Relaxed structures: AuGa3

Hydrostatic pressure was applied to AuGa3. The atoms and the lattice relaxed at each pressure.

AuGa3 (Pm-3n), unstable to distortion according to a learned potential, relaxed in r2SCAN (our DFT code):
{"group": "Pm-3n", "cell": {"a": 5.207}, "sites": [["Au", "2a", 0, 0, 0], ["Ga", "6c", 0, 0.5, 0.25]]}

AuGa3 (Pm-3n), unstable to distortion according to a learned potential, relaxed in PBE (our DFT code):
{"group": "Pm-3n", "cell": {"a": 5.303}, "sites": [["Au", "2a", 0, 0, 0], ["Ga", "6c", 0, 0.5, 0.25]]}

AuGa3 (Pm-3n), unstable to distortion according to a learned potential, relaxed in r2SCAN+SOC (our DFT code):
{"group": "Pm-3n", "cell": {"a": 5.196}, "sites": [["Au", "2a", 0, 0, 0], ["Ga", "6c", 0, 0.5, 0.25]]}

AuGa3 (Pm-3n), unstable to distortion according to a learned potential, relaxed in vdW-DF-cx (SIESTA):
{"group": "Pm-3n", "cell": {"a": 5.267}, "sites": [["Au", "2a", 0, 0, 0], ["Ga", "6c", 0, 0.5, 0.25]]}

AuGa3 (Pm-3n), at 2.5 GPa, relaxed in r2SCAN (our DFT code):
{"group": "Pm-3n", "cell": {"a": 5.152}, "sites": [["Au", "2a", 0, 0, 0], ["Ga", "6c", 0, 0.5, 0.25]]}

AuGa3 (Pm-3n), at 2.5 GPa, relaxed in PBE (our DFT code):
{"group": "Pm-3n", "cell": {"a": 5.235}, "sites": [["Au", "2a", 0, 0, 0], ["Ga", "6c", 0, 0.5, 0.25]]}

AuGa3 (Pm-3n), at 2.5 GPa, relaxed in PBEsol (GPAW):
{"group": "Pm-3n", "cell": {"a": 5.142}, "sites": [["Au", "2a", 0, 0, 0], ["Ga", "6c", 0, 0.5, 0.25]]}

AuGa3 (Pm-3n), at 2.5 GPa, relaxed in r2SCAN+SOC (our DFT code):
{"group": "Pm-3n", "cell": {"a": 5.142}, "sites": [["Au", "2a", 0, 0, 0], ["Ga", "6c", 0, 0.5, 0.25]]}

AuGa3 (Pm-3n), at 2.5 GPa, relaxed in vdW-DF-cx (SIESTA):
{"group": "Pm-3n", "cell": {"a": 5.217}, "sites": [["Au", "2a", 0, 0, 0], ["Ga", "6c", 0, 0.5, 0.25]]}

AuGa3 (Pm-3n), at 5 GPa, relaxed in r2SCAN (our DFT code):
{"group": "Pm-3n", "cell": {"a": 5.106}, "sites": [["Au", "2a", 0, 0, 0], ["Ga", "6c", 0, 0.5, 0.25]]}

AuGa3 (Pm-3n), at 5 GPa, relaxed in PBE (our DFT code):
{"group": "Pm-3n", "cell": {"a": 5.179}, "sites": [["Au", "2a", 0, 0, 0], ["Ga", "6c", 0, 0.5, 0.25]]}

AuGa3 (Pm-3n), at 5 GPa, relaxed in PBEsol (GPAW):
{"group": "Pm-3n", "cell": {"a": 5.099}, "sites": [["Au", "2a", 0, 0, 0], ["Ga", "6c", 0, 0.5, 0.25]]}

AuGa3 (Pm-3n), at 5 GPa, relaxed in r2SCAN+SOC (our DFT code):
{"group": "Pm-3n", "cell": {"a": 5.098}, "sites": [["Au", "2a", 0, 0, 0], ["Ga", "6c", 0, 0.5, 0.25]]}

AuGa3 (Pm-3n), at 5 GPa, relaxed in vdW-DF-cx (SIESTA):
{"group": "Pm-3n", "cell": {"a": 5.159}, "sites": [["Au", "2a", 0, 0, 0], ["Ga", "6c", 0, 0.5, 0.25]]}

AuGa3 (Pm-3n), at 10 GPa, relaxed in r2SCAN (our DFT code):
{"group": "Pm-3n", "cell": {"a": 5.032}, "sites": [["Au", "2a", 0, 0, 0], ["Ga", "6c", 0, 0.5, 0.25]]}

AuGa3 (Pm-3n), at 10 GPa, relaxed in PBE (our DFT code):
{"group": "Pm-3n", "cell": {"a": 5.091}, "sites": [["Au", "2a", 0, 0, 0], ["Ga", "6c", 0, 0.5, 0.25]]}

AuGa3 (Pm-3n), at 10 GPa, relaxed in PBEsol (GPAW):
{"group": "Pm-3n", "cell": {"a": 5.028}, "sites": [["Au", "2a", 0, 0, 0], ["Ga", "6c", 0, 0.5, 0.25]]}

AuGa3 (Pm-3n), at 10 GPa, relaxed in r2SCAN+SOC (our DFT code):
{"group": "Pm-3n", "cell": {"a": 5.024}, "sites": [["Au", "2a", 0, 0, 0], ["Ga", "6c", 0, 0.5, 0.25]]}

AuGa3 (Pm-3n), at 10 GPa, relaxed in vdW-DF-cx (SIESTA):
{"group": "Pm-3n", "cell": {"a": 5.077}, "sites": [["Au", "2a", 0, 0, 0], ["Ga", "6c", 0, 0.5, 0.25]]}
